Relaxed structures: MgNi2O3

Biaxial strain was applied to MgNi2O3 in the (0001) plane. Positive strain is tensile. Indices refer to the conventional cell of the ordered crystal (P-3m1). On the cubic axes of the simpler crystal in which Mg and Ni aren't told apart, (0001) is of the type {111}. The atoms and the rest of the lattice relaxed, so that the only stress is the imposed one.

MgNi2O3 (P-3m1), -1% biaxial strain in the (0001) plane, spin-polarized, relaxed in PBEsol (VASP):
{"group": "P-3m1", "cell": {"a": 2.941, "c": 7.182}, "sites": [["Mg", "1a", 0, 0, 0], ["Ni", "2d", "1/3", "2/3", 0.3318], ["O", "1b", 0, 0, 0.5], ["O", "2d", "1/3", "2/3", 0.8345]]}

MgNi2O3 (P-3m1), -2% biaxial strain in the (0001) plane, spin-polarized, relaxed in PBEsol (VASP):
{"group": "P-3m1", "cell": {"a": 2.912, "c": 7.251}, "sites": [["Mg", "1a", 0, 0, 0], ["Ni", "2d", "1/3", "2/3", 0.3314], ["O", "1b", 0, 0, 0.5], ["O", "2d", "1/3", "2/3", 0.8352]]}

MgNi2O3 (P-3m1), -3% biaxial strain in the (0001) plane, spin-polarized, relaxed in PBEsol (VASP):
{"group": "P-3m1", "cell": {"a": 2.882, "c": 7.321}, "sites": [["Mg", "1a", 0, 0, 0], ["Ni", "2d", "1/3", "2/3", 0.331], ["O", "1b", 0, 0, 0.5], ["O", "2d", "1/3", "2/3", 0.8359]]}

MgNi2O3 (P-3m1), -3% biaxial strain in the (0001) plane, other dimensions held, spin-polarized, relaxed in PBEsol (VASP):
{"group": "P-3m1", "cell": {"a": 2.882, "c": 7.113}, "sites": [["Mg", "1a", 0, 0, 0], ["Ni", "2d", "1/3", "2/3", 0.3311], ["O", "1b", 0, 0, 0.5], ["O", "2d", "1/3", "2/3", 0.8355]]}
